Cd3SnMgSe5 (R3m)

Cd3SnMgSe5 was modelled from Cd3SnZnSe5 (R3m; itself made from CdSe by substitution) by replacing Zn by Mg.

Method
Structure relaxed by r2SCAN in the program VASP. Relaxed separately: PBEsol (VASP) and the machine-learned potential PET-OMat-S.

Computing times, on virtual CPUs of a shared Intel Xeon server
Method | k-points | One run
r2SCAN (VASP) | 9×9×9 | 3.6 min on 16 CPUs
PBEsol (VASP) | 9×9×9 | 2.4 min on 4 CPUs
PET-OMat-S | n/a | under 1 s on 1 CPU
One run is the wall time to compute the 10-atom cell from scratch, at fixed geometry with those k-points, plus any analysis of its bands, orbitals and charges, which differs between methods.

The density of states is a broadened average over interpolated bands, and can be 20% or more from the value at the Fermi level itself.

Properties
Property | r2SCAN | PBEsol | PET-OMat-S
Formation energy (eV/atom) | −0.749 | −0.618 | −0.608
Volume per atom (Å³) | 23.37 | 22.73 | 24.01
Bulk modulus (GPa) | n/a | n/a | 56
Density of states at E_F (states/eV per atom) | 0.07 | 0.10 | n/a

It has no band gap in r2SCAN, and the states at the Fermi level are mainly Se p and Sn s.

Stability
At 0 K, PET-OMat-S finds no imaginary vibration in a supercell of 40 atoms.

Structure
The crystal is trigonal (R3m). Its primitive cell in JSON:
{"lattice_angstrom": [[-4.0415, 0.0, 0.0], [2.0207, -3.5, 0.0], [2.0207, 1.1667, 16.5236]], "species": ["Mg", "Se", "Se", "Se", "Se", "Se", "Cd", "Cd", "Cd", "Sn"], "fractional": [[0.1983, 0.5992, 0.7975], [0.5934, 0.2967, 0.8901], [0.804, 0.902, 0.7061], [0.0042, 0.5021, 0.5063], [0.2063, 0.1031, 0.3094], [0.3921, 0.696, 0.0881], [0.9929, 0.9965, 0.9894], [0.4039, 0.2019, 0.6058], [0.6056, 0.8028, 0.4084], [0.7993, 0.3997, 0.199]]}